Relaxed structures: NiO

In a sheet of NiO, a fraction x of the Ni atoms was replaced by Cd. Every composition used one cell of 8 atoms with 4 of these sites, and the atoms and the in-plane lattice relaxed.

A sheet of CdNi3O4, spin-polarized, unstable to distortion according to a learned potential, relaxed in PBE (Quantum ESPRESSO):
8
Lattice="-3.9979 3.9979 0 -3.9979 -3.9979 0 0 0 13" pbc="T T F"
Ni -3.998 -1.999 6.5
O -5.997 -1.836 6.5
O -7.833 0 6.5
Ni -5.997 0 6.5
O -4.161 0 6.5
Cd -1.999 0 6.5
O -5.997 1.836 6.5
Ni -3.998 1.999 6.5

A sheet of CdNiO2, spin-polarized, relaxed in PBE (Quantum ESPRESSO):
8
Lattice="-4.211 4.211 0 -4.211 -4.211 0 0 0 13" pbc="T T F"
Ni -4.211 -2.106 6.5
O -2.106 -2.106 6.5
Cd -6.317 0 6.5
O -4.211 0 6.5
Cd -2.106 0 6.5
O 0 0 6.5
Ni -4.211 2.106 6.5
O -2.106 2.106 6.5

A sheet of CdO, relaxed in PBE (Quantum ESPRESSO):
8
Lattice="-4.479 4.479 0 -4.479 -4.479 0 0 0 13" pbc="T T F"
Cd -4.479 -2.24 6.5
O -2.24 -2.24 6.5
Cd -6.719 0 6.5
O -4.479 0 6.5
Cd -2.24 0 6.5
O 0 0 6.5
Cd -4.479 2.24 6.5
O -2.24 2.24 6.5
